Relaxed structures: TaNb2C3

Films of TaNb2C3 with (100) faces were cut to different thicknesses. Each has the bulk's composition, and bare surfaces. Indices refer to the conventional cell of the ordered crystal (P4/nmm). On the cubic axes of the simpler crystal in which Nb and Ta aren't told apart, (100) is of the type {110}. The in-plane lattice was held at the bulk's, and all atoms relaxed.

TaNb2C3 (P4/nmm), relaxed in r2SCAN:
{"group": "P4/nmm", "origin": 2, "cell": {"a": 3.164, "c": 13.44}, "sites": [["C", "2c", 0.25, 0.25, 0.2491], ["C", "2c", 0.25, 0.25, 0.582], ["C", "2c", 0.25, 0.25, 0.9189], ["Nb", "2c", 0.25, 0.25, 0.4139], ["Nb", "2c", 0.25, 0.25, 0.7495], ["Ta", "2c", 0.25, 0.25, 0.0863]]}

TaNb2C3 (P4/nmm), relaxed in r2SCAN+SOC:
{"group": "P4/nmm", "origin": 2, "cell": {"a": 3.163, "c": 13.438}, "sites": [["C", "2c", 0.25, 0.25, 0.249], ["C", "2c", 0.25, 0.25, 0.582], ["C", "2c", 0.25, 0.25, 0.9189], ["Nb", "2c", 0.25, 0.25, 0.4138], ["Nb", "2c", 0.25, 0.25, 0.7496], ["Ta", "2c", 0.25, 0.25, 0.0863]]}

The (100) surface of TaNb2C3 (P4/nmm), 4.7 Å film, relaxed in r2SCAN:
18
Lattice="3.1635 0 0 0 13.4403 0 0 0 16.1439" pbc="T T F"
C 1.582 1.094 6.5
C 1.582 5.596 6.49
C 1.582 10.111 6.483
Nb 1.582 3.358 6.666
Nb 1.582 7.844 6.669
Ta 1.582 12.32 6.667
Ta 0 1.121 8.072
C 0 3.35 8.072
Nb 0 5.597 8.072
C 0 7.843 8.072
Nb 0 10.083 8.072
C 0 12.327 8.072
Nb 1.582 3.358 9.478
Nb 1.582 7.844 9.475
Ta 1.582 12.32 9.477
C 1.582 1.094 9.644
C 1.582 5.596 9.654
C 1.582 10.111 9.661

The (100) surface of TaNb2C3 (P4/nmm), 4.7 Å film, relaxed in PBEsol:
18
Lattice="3.144 0 0 0 13.3463 0 0 0 16.1439" pbc="T T F"
C 1.572 1.094 6.503
C 1.572 5.559 6.502
C 1.572 10.03 6.491
Nb 1.572 3.33 6.668
Nb 1.572 7.792 6.67
Ta 1.572 12.234 6.661
Ta 0 1.112 8.072
C 0 3.328 8.072
Nb 0 5.558 8.072
C 0 7.788 8.072
Nb 0 10.012 8.072
C 0 12.239 8.072
Nb 1.572 3.33 9.476
Nb 1.572 7.792 9.474
Ta 1.572 12.234 9.483
C 1.572 1.094 9.641
C 1.572 5.559 9.642
C 1.572 10.03 9.652

The (100) surface of TaNb2C3 (P4/nmm), 4.7 Å film, relaxed in r2SCAN+SOC:
18
Lattice="3.163 0 0 0 13.4383 0 0 0 16.1439" pbc="T T F"
C 1.582 1.093 6.5
C 1.582 5.596 6.491
C 1.582 10.111 6.482
Nb 1.582 3.356 6.665
Nb 1.582 7.843 6.668
Ta 1.582 12.318 6.665
Ta 0 1.118 8.072
C 0 3.347 8.072
Nb 0 5.596 8.072
C 0 7.842 8.072
Nb 0 10.083 8.072
C 0 12.325 8.072
Nb 1.582 3.356 9.479
Nb 1.582 7.843 9.476
Ta 1.582 12.318 9.479
C 1.582 1.093 9.644
C 1.582 5.596 9.653
C 1.582 10.111 9.661

The (100) surface of TaNb2C3 (P4/nmm), 6.3 Å film, relaxed in r2SCAN:
24
Lattice="3.1635 0 0 0 13.4403 0 0 0 17.7158" pbc="T T F"
C 1.582 1.072 6.504
C 1.582 5.597 6.494
C 1.582 10.114 6.519
Nb 1.582 3.388 6.636
Nb 1.582 7.849 6.667
Ta 1.582 12.297 6.703
Ta 0 1.129 7.93
C 0 3.355 7.984
Nb 0 5.602 7.983
C 0 7.842 8.012
Nb 0 10.069 8.022
C 0 12.324 8.052
C 1.582 1.117 9.664
Nb 1.582 3.371 9.694
C 1.582 5.598 9.704
Nb 1.582 7.838 9.732
C 1.582 10.085 9.732
Ta 1.582 12.311 9.786
Ta 0 1.143 11.013
Nb 0 5.591 11.048
Nb 0 10.052 11.08
C 0 3.326 11.197
C 0 7.844 11.221
C 0 12.368 11.212

The (100) surface of TaNb2C3 (P4/nmm), 6.3 Å film, relaxed in PBEsol:
24
Lattice="3.144 0 0 0 13.3463 0 0 0 17.7158" pbc="T T F"
C 1.572 1.078 6.501
C 1.572 5.561 6.503
C 1.572 10.035 6.518
Nb 1.572 3.35 6.656
Nb 1.572 7.794 6.682
Ta 1.572 12.22 6.707
Ta 0 1.121 7.96
C 0 3.333 8.011
Nb 0 5.561 7.993
C 0 7.786 8.034
Nb 0 10.002 8.025
C 0 12.237 8.067
C 1.572 1.109 9.648
Nb 1.572 3.345 9.69
C 1.572 5.56 9.682
Nb 1.572 7.785 9.723
C 1.572 10.013 9.705
Ta 1.572 12.225 9.756
Ta 0 1.126 11.009
Nb 0 5.552 11.034
Nb 0 9.997 11.059
C 0 3.312 11.198
C 0 7.785 11.212
C 0 12.268 11.215

The (100) surface of TaNb2C3 (P4/nmm), 6.3 Å film, relaxed in r2SCAN+SOC:
24
Lattice="3.163 0 0 0 13.4383 0 0 0 17.7158" pbc="T T F"
C 1.582 1.065 6.509
C 1.582 5.593 6.493
C 1.582 10.118 6.521
Nb 1.582 3.397 6.634
Nb 1.582 7.844 6.666
Ta 1.582 12.291 6.704
Ta 0 1.13 7.924
C 0 3.355 7.983
Nb 0 5.603 7.992
C 0 7.841 8.01
Nb 0 10.065 8.025
C 0 12.321 8.052
C 1.582 1.117 9.664
Nb 1.582 3.373 9.691
C 1.582 5.598 9.705
Nb 1.582 7.835 9.724
C 1.582 10.084 9.733
Ta 1.582 12.309 9.792
Ta 0 1.147 11.012
Nb 0 5.594 11.049
Nb 0 10.041 11.081
C 0 3.321 11.194
C 0 7.846 11.223
C 0 12.374 11.206

The (100) surface of TaNb2C3 (P4/nmm), 7.9 Å film, relaxed in r2SCAN:
30
Lattice="3.1635 0 0 0 13.4403 0 0 0 19.2877" pbc="T T F"
C 1.582 1.076 6.506
C 1.582 5.595 6.473
C 1.582 10.132 6.482
Nb 1.582 3.382 6.673
Nb 1.582 7.82 6.676
Ta 1.582 12.321 6.7
Nb 0 10.063 7.948
Ta 0 1.137 7.963
C 0 3.353 8.029
Nb 0 5.6 7.964
C 0 7.839 8.028
C 0 12.327 8.058
C 1.582 1.107 9.644
Nb 1.582 3.367 9.644
C 1.582 5.599 9.644
Nb 1.582 7.844 9.644
C 1.582 10.093 9.644
Ta 1.582 12.307 9.644
C 0 12.327 11.23
Ta 0 1.137 11.325
C 0 3.353 11.259
Nb 0 5.6 11.324
C 0 7.839 11.26
Nb 0 10.063 11.34
Nb 1.582 3.382 12.614
Nb 1.582 7.82 12.612
Ta 1.582 12.321 12.588
C 1.582 1.076 12.781
C 1.582 5.595 12.815
C 1.582 10.132 12.806

The (100) surface of TaNb2C3 (P4/nmm), 7.9 Å film, relaxed in PBEsol:
30
Lattice="3.144 0 0 0 13.3463 0 0 0 19.2877" pbc="T T F"
C 1.572 1.079 6.51
C 1.572 5.557 6.486
C 1.572 10.048 6.49
Nb 1.572 3.353 6.691
Nb 1.572 7.773 6.695
Ta 1.572 12.233 6.708
Ta 0 1.127 7.984
C 0 3.332 8.048
Nb 0 5.561 7.992
C 0 7.784 8.047
Nb 0 9.994 7.978
C 0 12.239 8.069
C 1.572 1.102 9.644
Nb 1.572 3.34 9.644
C 1.572 5.561 9.644
Nb 1.572 7.79 9.644
C 1.572 10.018 9.644
Ta 1.572 12.225 9.644
C 0 3.332 11.24
C 0 7.784 11.24
C 0 12.239 11.219
Ta 0 1.127 11.303
Nb 0 5.561 11.296
Nb 0 9.994 11.31
Nb 1.572 3.353 12.596
Nb 1.572 7.773 12.593
Ta 1.572 12.233 12.58
C 1.572 1.079 12.778
C 1.572 5.557 12.801
C 1.572 10.048 12.797

The (100) surface of TaNb2C3 (P4/nmm), 7.9 Å film, relaxed in r2SCAN+SOC:
30
Lattice="3.163 0 0 0 13.4383 0 0 0 19.2877" pbc="T T F"
C 1.582 1.075 6.508
C 1.582 5.595 6.473
C 1.582 10.133 6.481
Nb 1.582 3.381 6.672
Nb 1.582 7.819 6.674
Ta 1.582 12.32 6.7
Nb 0 10.062 7.948
Ta 0 1.136 7.964
C 0 3.352 8.029
Nb 0 5.598 7.963
C 0 7.838 8.027
C 0 12.326 8.058
C 1.582 1.106 9.644
Nb 1.582 3.367 9.644
C 1.582 5.598 9.644
Nb 1.582 7.843 9.644
C 1.582 10.092 9.644
Ta 1.582 12.305 9.644
C 0 12.326 11.23
Ta 0 1.136 11.324
C 0 3.352 11.259
Nb 0 5.598 11.325
C 0 7.838 11.261
Nb 0 10.062 11.34
Nb 1.582 3.381 12.615
Nb 1.582 7.819 12.613
Ta 1.582 12.32 12.588
C 1.582 1.075 12.78
C 1.582 5.595 12.815
C 1.582 10.133 12.806

The (100) surface of TaNb2C3 (P4/nmm), 9.4 Å film, relaxed in r2SCAN:
36
Lattice="3.1635 0 0 0 13.4403 0 0 0 20.8596" pbc="T T F"
C 1.582 1.069 6.497
C 1.582 5.598 6.457
C 1.582 10.136 6.484
Nb 1.582 3.398 6.643
Nb 1.582 7.791 6.652
Ta 1.582 12.33 6.676
Ta 0 1.142 7.948
Nb 0 10.062 7.921
C 0 3.354 8.009
Nb 0 5.592 7.994
C 0 7.834 8.013
C 0 12.327 8.055
C 1.582 1.11 9.646
Nb 1.582 3.357 9.6
Nb 1.582 7.85 9.61
Ta 1.582 12.31 9.627
C 1.582 5.595 9.655
C 1.582 10.092 9.656
Ta 0 1.13 11.232
C 0 3.348 11.204
Nb 0 5.591 11.25
C 0 7.845 11.205
C 0 12.33 11.213
Nb 0 10.083 11.26
C 1.582 1.113 12.804
C 1.582 5.606 12.846
Nb 1.582 3.378 12.939
Nb 1.582 7.849 12.866
C 1.582 10.087 12.85
Ta 1.582 12.299 12.911
Ta 0 1.111 14.184
Nb 0 5.65 14.208
Nb 0 10.042 14.217
C 0 3.305 14.376
C 0 7.842 14.402
C 0 12.371 14.363

The (100) surface of TaNb2C3 (P4/nmm), 9.4 Å film, relaxed in PBEsol:
36
Lattice="3.144 0 0 0 13.3463 0 0 0 20.8596" pbc="T T F"
C 1.572 1.077 6.501
C 1.572 5.558 6.477
C 1.572 10.048 6.49
Nb 1.572 3.359 6.666
Nb 1.572 7.769 6.678
Ta 1.572 12.231 6.69
Ta 0 1.127 7.977
C 0 3.334 8.032
Nb 0 5.559 8.004
C 0 7.782 8.04
Nb 0 9.995 7.979
C 0 12.238 8.071
C 1.572 1.104 9.644
Nb 1.572 3.338 9.608
Nb 1.572 7.791 9.619
Ta 1.572 12.225 9.633
C 1.572 5.559 9.651
C 1.572 10.018 9.657
Ta 0 1.121 11.226
C 0 3.328 11.202
Nb 0 5.555 11.241
C 0 7.787 11.209
C 0 12.242 11.216
Nb 0 10.009 11.251
C 1.572 1.108 12.788
C 1.572 5.564 12.819
C 1.572 10.012 12.828
Nb 1.572 3.351 12.88
Nb 1.572 7.787 12.855
Ta 1.572 12.22 12.882
Ta 0 1.115 14.169
Nb 0 5.578 14.181
Nb 0 9.987 14.194
C 0 3.298 14.37
C 0 7.789 14.383
C 0 12.269 14.358

The (100) surface of TaNb2C3 (P4/nmm), 9.4 Å film, relaxed in r2SCAN+SOC:
36
Lattice="3.163 0 0 0 13.4383 0 0 0 20.8596" pbc="T T F"
C 1.582 1.066 6.499
C 1.582 5.599 6.452
C 1.582 10.144 6.484
Nb 1.582 3.403 6.645
Nb 1.582 7.772 6.65
Ta 1.582 12.335 6.676
Nb 0 10.06 7.909
Ta 0 1.145 7.952
C 0 3.352 8.012
Nb 0 5.586 8.009
C 0 7.832 8.013
C 0 12.327 8.055
C 1.582 1.109 9.646
Nb 1.582 3.354 9.601
Nb 1.582 7.851 9.61
Ta 1.582 12.31 9.625
C 1.582 5.593 9.656
C 1.582 10.092 9.654
Ta 0 1.129 11.235
C 0 3.346 11.206
Nb 0 5.587 11.25
C 0 7.845 11.204
C 0 12.33 11.214
Nb 0 10.085 11.258
C 1.582 1.112 12.804
C 1.582 5.607 12.847
C 1.582 10.086 12.847
Nb 1.582 7.852 12.85
Ta 1.582 12.293 12.907
Nb 1.582 3.378 12.951
Ta 0 1.103 14.184
Nb 0 5.666 14.21
Nb 0 10.036 14.214
C 0 3.294 14.375
C 0 7.839 14.407
C 0 12.372 14.361
